Relaxed structures: PtBiTe

Biaxial strain was applied to PtBiTe in the (001) plane. Positive strain is tensile. Indices refer to the conventional cell of the ordered crystal (P213). The atoms and the rest of the lattice relaxed, so that the only stress is the imposed one.

PtBiTe (P213), -0.5% biaxial strain in the (001) plane, relaxed in PBE (VASP):
{"group": "P2_12_12_1", "cell": {"a": 6.734, "b": 6.734, "c": 6.797}, "sites": [["Bi", "4a", 0.1308, 0.3691, 0.6319], ["Pt", "4a", 0.0057, 0.9944, 0.4946], ["Te", "4a", 0.126, 0.1264, 0.1273]]}

PtBiTe (P213), +0.5% biaxial strain in the (001) plane, relaxed in PBE (VASP):
{"group": "P2_12_12_1", "cell": {"a": 6.738, "b": 6.801, "c": 6.801}, "sites": [["Bi", "4a", 0.1304, 0.3686, 0.6313], ["Pt", "4a", 0.0055, 0.9947, 0.4947], ["Te", "4a", 0.1258, 0.127, 0.1266]]}

PtBiTe (P213), +1% biaxial strain in the (001) plane, relaxed in PBE (VASP):
{"group": "P2_12_12_1", "cell": {"a": 6.71, "b": 6.835, "c": 6.835}, "sites": [["Bi", "4a", 0.1296, 0.3684, 0.6314], ["Pt", "4a", 0.0056, 0.9949, 0.4948], ["Te", "4a", 0.1251, 0.1275, 0.1267]]}

PtBiTe (P213), +1% biaxial strain in the (001) plane, other dimensions held, relaxed in PBE (VASP):
{"group": "P2_12_12_1", "cell": {"a": 6.768, "b": 6.835, "c": 6.835}, "sites": [["Bi", "4a", 0.1301, 0.3689, 0.631], ["Pt", "4a", 0.0053, 0.995, 0.4949], ["Te", "4a", 0.1257, 0.1269, 0.1265]]}
